Relaxed structures: RbScGeCl6

Biaxial strain was applied to RbScGeCl6 in the (10-10) plane. Positive strain is tensile. Indices refer to the conventional cell of the ordered crystal (P312). The atoms and the rest of the lattice relaxed, so that the only stress is the imposed one.

RbScGeCl6 (P312), relaxed in BLYP (VASP):
{"group": "P312", "cell": {"a": 6.942, "c": 7.349}, "sites": [["Cl", "6l", 0.021, 0.3845, 0.2997], ["Ge", "1f", "2/3", "1/3", 0.5], ["Rb", "1a", 0, 0, 0], ["Sc", "1d", "1/3", "2/3", 0.5]]}

RbScGeCl6 (P312), relaxed in GAM (VASP):
{"group": "P312", "cell": {"a": 6.886, "c": 7.005}, "sites": [["Cl", "6l", 0.0219, 0.3855, 0.2911], ["Ge", "1f", "2/3", "1/3", 0.5], ["Rb", "1a", 0, 0, 0], ["Sc", "1d", "1/3", "2/3", 0.5]]}

RbScGeCl6 (P312), relaxed in r2SCAN+rVV10 (our DFT code):
{"group": "P312", "cell": {"a": 6.715, "c": 7.003}, "sites": [["Cl", "6l", 0.0175, 0.3801, 0.2929], ["Ge", "1f", "2/3", "1/3", 0.5], ["Rb", "1a", 0, 0, 0], ["Sc", "1d", "1/3", "2/3", 0.5]]}

RbScGeCl6 (P312), -0.75% biaxial strain in the (10-10) plane, relaxed in HSE06 (our DFT code) (doubtful: two programs disagree under PBEsol):
{"group": "C2", "cell": {"a": 6.731, "b": 11.844, "c": 7.211, "beta": 90.0}, "sites": [["Cl", "4c", 0.1259, 0.489, 0.702], ["Cl", "4c", 0.1707, 0.1919, 0.7007], ["Cl", "4c", 0.1961, 0.8182, 0.6982], ["Ge", "2b", 0, 0.6671, 0.5], ["Rb", "2a", 0, 0.0004, 0], ["Sc", "2b", 0, 0.3342, 0.5]]}

RbScGeCl6 (P312), -0.75% biaxial strain in the (10-10) plane, relaxed in PBEsol (our DFT code) (doubtful: two programs disagree under PBEsol):
{"group": "C2", "cell": {"a": 6.635, "b": 11.667, "c": 7.102, "beta": 90.0}, "sites": [["Cl", "4c", 0.1279, 0.4904, 0.7033], ["Cl", "4c", 0.1712, 0.1908, 0.7029], ["Cl", "4c", 0.1952, 0.8186, 0.7009], ["Ge", "2b", 0, 0.6663, 0.5], ["Rb", "2a", 0, 0.0003, 0], ["Sc", "2b", 0, 0.334, 0.5]]}

RbScGeCl6 (P312), -0.75% biaxial strain in the (10-10) plane, relaxed in r2SCAN (our DFT code) (doubtful: two programs disagree under PBEsol):
{"group": "C2", "cell": {"a": 6.689, "b": 11.77, "c": 7.162, "beta": 90.0}, "sites": [["Cl", "4c", 0.1282, 0.4897, 0.7036], ["Cl", "4c", 0.1702, 0.1905, 0.7025], ["Cl", "4c", 0.1942, 0.8191, 0.7], ["Ge", "2b", 0, 0.6668, 0.5], ["Rb", "2a", 0, 0.0004, 0], ["Sc", "2b", 0, 0.3342, 0.5]]}

RbScGeCl6 (P312), -0.75% biaxial strain in the (10-10) plane, relaxed in GAM (VASP):
{"group": "C2", "cell": {"a": 6.834, "b": 12.023, "c": 6.95, "beta": 90.0}, "sites": [["Cl", "4c", 0.1234, 0.4878, 0.7117], ["Cl", "4c", 0.1702, 0.1938, 0.7109], ["Cl", "4c", 0.2002, 0.8174, 0.7091], ["Ge", "2b", 0, 0.6671, 0.5], ["Rb", "2a", 0, 0.0006, 0], ["Sc", "2b", 0, 0.3341, 0.5]]}

RbScGeCl6 (P312), -0.75% biaxial strain in the (10-10) plane, relaxed in r2SCAN+rVV10 (our DFT code):
{"group": "C2", "cell": {"a": 6.665, "b": 11.733, "c": 6.952, "beta": 90.0}, "sites": [["Cl", "4c", 0.1254, 0.49, 0.7107], ["Cl", "4c", 0.1715, 0.1913, 0.7092], ["Cl", "4c", 0.1944, 0.8181, 0.7063], ["Ge", "2b", 0, 0.6666, 0.5], ["Rb", "2a", 0, 0.0005, 0], ["Sc", "2b", 0, 0.3342, 0.5]]}

RbScGeCl6 (P312), -1.5% biaxial strain in the (10-10) plane, relaxed in HSE06 (our DFT code) (doubtful: two programs disagree under PBEsol):
{"group": "C2", "cell": {"a": 6.681, "b": 11.944, "c": 7.156, "beta": 90.0}, "sites": [["Cl", "4c", 0.1237, 0.4876, 0.7051], ["Cl", "4c", 0.1698, 0.1931, 0.7026], ["Cl", "4c", 0.1921, 0.8176, 0.6978], ["Ge", "2b", 0, 0.6675, 0.5], ["Rb", "2a", 0, 0.001, 0], ["Sc", "2b", 0, 0.335, 0.5]]}

RbScGeCl6 (P312), -1.5% biaxial strain in the (10-10) plane, relaxed in PBEsol (our DFT code) (doubtful: two programs disagree under PBEsol):
{"group": "C2", "cell": {"a": 6.585, "b": 11.756, "c": 7.048, "beta": 90.0}, "sites": [["Cl", "4c", 0.1259, 0.4896, 0.706], ["Cl", "4c", 0.1704, 0.1919, 0.7051], ["Cl", "4c", 0.192, 0.818, 0.7011], ["Ge", "2b", 0, 0.6659, 0.5], ["Rb", "2a", 0, 0.0006, 0], ["Sc", "2b", 0, 0.3346, 0.5]]}

RbScGeCl6 (P312), -1.5% biaxial strain in the (10-10) plane, relaxed in r2SCAN (our DFT code) (doubtful: two programs disagree under PBEsol):
{"group": "C2", "cell": {"a": 6.638, "b": 11.876, "c": 7.108, "beta": 90.0}, "sites": [["Cl", "4c", 0.1253, 0.4882, 0.7072], ["Cl", "4c", 0.1693, 0.1918, 0.7045], ["Cl", "4c", 0.1899, 0.8183, 0.6995], ["Ge", "2b", 0, 0.6673, 0.5], ["Rb", "2a", 0, 0.001, 0], ["Sc", "2b", 0, 0.335, 0.5]]}

RbScGeCl6 (P312), -1.5% biaxial strain in the (10-10) plane, relaxed in GAM (VASP):
{"group": "C2", "cell": {"a": 6.783, "b": 12.121, "c": 6.897, "beta": 90.0}, "sites": [["Cl", "4c", 0.121, 0.4866, 0.7149], ["Cl", "4c", 0.1695, 0.195, 0.7131], ["Cl", "4c", 0.1965, 0.8166, 0.7092], ["Ge", "2b", 0, 0.6674, 0.5], ["Rb", "2a", 0, 0.0011, 0], ["Sc", "2b", 0, 0.3349, 0.5]]}

RbScGeCl6 (P312), -1.5% biaxial strain in the (10-10) plane, relaxed in r2SCAN+rVV10 (our DFT code):
{"group": "C2", "cell": {"a": 6.614, "b": 11.839, "c": 6.9, "beta": 90.0}, "sites": [["Cl", "4c", 0.1219, 0.4887, 0.7145], ["Cl", "4c", 0.1705, 0.1926, 0.7113], ["Cl", "4c", 0.1903, 0.8173, 0.7059], ["Ge", "2b", 0, 0.6668, 0.5], ["Rb", "2a", 0, 0.001, 0], ["Sc", "2b", 0, 0.335, 0.5]]}

RbScGeCl6 (P312), -2.25% biaxial strain in the (10-10) plane, relaxed in HSE06 (our DFT code) (doubtful: two programs disagree under PBEsol):
{"group": "C2", "cell": {"a": 6.63, "b": 12.051, "c": 7.102, "beta": 90.0}, "sites": [["Cl", "4c", 0.1212, 0.4862, 0.7084], ["Cl", "4c", 0.1689, 0.1943, 0.7046], ["Cl", "4c", 0.1881, 0.8168, 0.6977], ["Ge", "2b", 0, 0.6681, 0.5], ["Rb", "2a", 0, 0.0016, 0], ["Sc", "2b", 0, 0.3358, 0.5]]}

RbScGeCl6 (P312), -2.25% biaxial strain in the (10-10) plane, relaxed in PBEsol (our DFT code) (doubtful: two programs disagree under PBEsol):
{"group": "C2", "cell": {"a": 6.535, "b": 11.848, "c": 6.994, "beta": 90.0}, "sites": [["Cl", "4c", 0.1234, 0.4887, 0.7088], ["Cl", "4c", 0.1696, 0.1931, 0.7073], ["Cl", "4c", 0.1889, 0.8173, 0.7014], ["Ge", "2b", 0, 0.6656, 0.5], ["Rb", "2a", 0, 0.001, 0], ["Sc", "2b", 0, 0.3352, 0.5]]}

RbScGeCl6 (P312), -2.25% biaxial strain in the (10-10) plane, relaxed in r2SCAN (our DFT code) (doubtful: two programs disagree under PBEsol):
{"group": "C2", "cell": {"a": 6.588, "b": 11.985, "c": 7.054, "beta": 90.0}, "sites": [["Cl", "4c", 0.1221, 0.4868, 0.7107], ["Cl", "4c", 0.1683, 0.193, 0.7065], ["Cl", "4c", 0.186, 0.8175, 0.6995], ["Ge", "2b", 0, 0.6679, 0.5], ["Rb", "2a", 0, 0.0016, 0], ["Sc", "2b", 0, 0.3358, 0.5]]}

RbScGeCl6 (P312), -2.25% biaxial strain in the (10-10) plane, relaxed in BLYP (VASP):
{"group": "C2", "cell": {"a": 6.786, "b": 12.281, "c": 7.184, "beta": 90.0}, "sites": [["Cl", "4c", 0.1223, 0.4866, 0.7073], ["Cl", "4c", 0.1693, 0.195, 0.7062], ["Cl", "4c", 0.1936, 0.8165, 0.7015], ["Ge", "2b", 0, 0.6672, 0.5], ["Rb", "2a", 0, 0.0013, 0], ["Sc", "2b", 0, 0.3353, 0.5]]}

RbScGeCl6 (P312), -2.25% biaxial strain in the (10-10) plane, relaxed in GAM (VASP):
{"group": "C2", "cell": {"a": 6.731, "b": 12.224, "c": 6.845, "beta": 90.0}, "sites": [["Cl", "4c", 0.1188, 0.4853, 0.7177], ["Cl", "4c", 0.1686, 0.196, 0.7152], ["Cl", "4c", 0.1931, 0.816, 0.7095], ["Ge", "2b", 0, 0.6681, 0.5], ["Rb", "2a", 0, 0.0018, 0], ["Sc", "2b", 0, 0.3357, 0.5]]}

RbScGeCl6 (P312), -2.25% biaxial strain in the (10-10) plane, relaxed in r2SCAN+rVV10 (our DFT code):
{"group": "C2", "cell": {"a": 6.564, "b": 11.947, "c": 6.847, "beta": 90.0}, "sites": [["Cl", "4c", 0.118, 0.4874, 0.7182], ["Cl", "4c", 0.1696, 0.194, 0.7136], ["Cl", "4c", 0.1864, 0.8165, 0.7058], ["Ge", "2b", 0, 0.667, 0.5], ["Rb", "2a", 0, 0.0016, 0], ["Sc", "2b", 0, 0.3357, 0.5]]}

RbScGeCl6 (P312), -2.25% biaxial strain in the (10-10) plane, other dimensions held, relaxed in HSE06 (our DFT code) (doubtful: two programs disagree under PBEsol):
{"group": "C2", "cell": {"a": 6.63, "b": 11.747, "c": 7.102, "beta": 90.0}, "sites": [["Cl", "4c", 0.1261, 0.489, 0.7068], ["Cl", "4c", 0.1699, 0.1915, 0.7051], ["Cl", "4c", 0.1933, 0.8186, 0.7015], ["Ge", "2b", 0, 0.6666, 0.5], ["Rb", "2a", 0, 0.0006, 0], ["Sc", "2b", 0, 0.3345, 0.5]]}

RbScGeCl6 (P312), -2.25% biaxial strain in the (10-10) plane, other dimensions held, relaxed in PBEsol (our DFT code) (doubtful: two programs disagree under PBEsol):
{"group": "C2", "cell": {"a": 6.535, "b": 11.579, "c": 6.994, "beta": 90.0}, "sites": [["Cl", "4c", 0.1275, 0.4904, 0.7083], ["Cl", "4c", 0.1705, 0.1905, 0.7075], ["Cl", "4c", 0.1923, 0.8189, 0.7042], ["Ge", "2b", 0, 0.6658, 0.5], ["Rb", "2a", 0, 0.0005, 0], ["Sc", "2b", 0, 0.3343, 0.5]]}

RbScGeCl6 (P312), -2.25% biaxial strain in the (10-10) plane, other dimensions held, relaxed in r2SCAN (our DFT code) (doubtful: two programs disagree under PBEsol):
{"group": "C2", "cell": {"a": 6.588, "b": 11.673, "c": 7.054, "beta": 90.0}, "sites": [["Cl", "4c", 0.1277, 0.4898, 0.7087], ["Cl", "4c", 0.1696, 0.1902, 0.7069], ["Cl", "4c", 0.1914, 0.8193, 0.7033], ["Ge", "2b", 0, 0.6664, 0.5], ["Rb", "2a", 0, 0.0006, 0], ["Sc", "2b", 0, 0.3344, 0.5]]}

RbScGeCl6 (P312), -2.25% biaxial strain in the (10-10) plane, other dimensions held, relaxed in GAM (VASP):
{"group": "C2", "cell": {"a": 6.731, "b": 11.927, "c": 6.845, "beta": 90.0}, "sites": [["Cl", "4c", 0.122, 0.488, 0.7171], ["Cl", "4c", 0.1703, 0.194, 0.716], ["Cl", "4c", 0.1979, 0.8171, 0.7128], ["Ge", "2b", 0, 0.6666, 0.5], ["Rb", "2a", 0, 0.0007, 0], ["Sc", "2b", 0, 0.3344, 0.5]]}

RbScGeCl6 (P312), -2.25% biaxial strain in the (10-10) plane, other dimensions held, relaxed in r2SCAN+rVV10 (our DFT code):
{"group": "C2", "cell": {"a": 6.564, "b": 11.631, "c": 6.847, "beta": 90.0}, "sites": [["Cl", "4c", 0.1236, 0.4901, 0.7165], ["Cl", "4c", 0.1714, 0.1915, 0.7141], ["Cl", "4c", 0.1919, 0.8179, 0.71], ["Ge", "2b", 0, 0.6661, 0.5], ["Rb", "2a", 0, 0.0006, 0], ["Sc", "2b", 0, 0.3344, 0.5]]}
